Crystal record: Nb6TeSe (Pm-3)

This crystal was derived from Nb3Te (Pm-3n) by replacing 50% of the Te by Se in an ordered pattern.

How was it computed?
Structure relaxed by r2SCAN in the program VASP. Relaxed separately: the hybrid HSE06 (VASP), PBEsol (VASP) and the machine-learned potential PET-OMAD-S.

Computing times, on virtual CPUs of a shared Intel Xeon server
Method | k-points | One run
r2SCAN (VASP) | 8×8×8 | not given
r2SCAN (GPAW) | 8×8×8 | 2.8 min on 4 CPUs
PBEsol (VASP) | 8×8×8 | not given
rSCAN (GPAW) | 8×8×8 | 3.2 min on 4 CPUs
mBEEF (VASP) | 8×8×8 | not given
HSE06 (VASP) | 6×6×6 | not given
PET-OMAD-S | n/a | under 1 s on 1 CPU
PBEsol+DMFT (w2dynamics) | 8×8×8 | not given
One run is the wall time to compute the 8-atom cell from scratch, at fixed geometry with those k-points, plus any analysis of its bands, orbitals and charges, which differs between methods. HSE06 (VASP) takes its exact exchange from every second k-point along each axis. DMFT's k-points and times are for primitive cells, which can have fewer atoms, and one run covers its bands and all the iterations of its loop.

HSE06 tends to make a metal's bands too wide and its moments too large, so a GGA is often nearer to measurement. The density of states is a broadened average over interpolated bands, and can be 20% or more from the value at the Fermi level itself.

Where are the atoms?
Cubic, Pm-3 (No. 200), with a = 5.206 Å
Nb 6f (0, 1/2, 0.248)
Se 1a (0, 0, 0)
Te 1b (1/2, 1/2, 1/2)

What is known of its stability?
At 0 K, PBEsol finds no imaginary vibration at the zone centre. Its r2SCAN energy of mixing from Nb3Te and Nb3Se in the Pm-3n structure is +19 meV/atom.

What does the calculation predict?
Property | Method and value
Formation energy (eV/atom) | r2SCAN gives −0.212, HSE06 gives −0.284, PBEsol gives −0.234, PET-OMAD-S gives −0.211
Volume per atom (Å³) | r2SCAN gives 17.64, HSE06 gives 17.27, PBEsol gives 17.19, PET-OMAD-S gives 17.32
Bulk modulus (GPa) | r2SCAN gives 171, PBEsol gives 180, PET-OMAD-S gives 168
Density of states within 0.4 eV of E_F (states/eV per atom) | r2SCAN gives 0.52, HSE06 gives 0.42, PBEsol gives 0.55
Shear modulus (GPa) | r2SCAN gives 86, PBEsol gives 89, PET-OMAD-S gives 85
Debye temperature from elasticity (K) | r2SCAN gives 395, PBEsol gives 399, PET-OMAD-S gives 390

It has no band gap in r2SCAN, and the states at the Fermi level are mainly Nb d. It has none in HSE06 either. Dynamical mean-field theory (PBEsol+DMFT in w2dynamics; U = 3 eV and J = 0.48 eV on Nb d; a static U of 3 eV on Se p and 2 eV on Te p) describes the paramagnet at 600 K. Such results depend on U and J, and some true Mott insulators stay metals. The paramagnet is a Fermi liquid. It has a mass enhancement of 1.1 and no large unscreened d moment.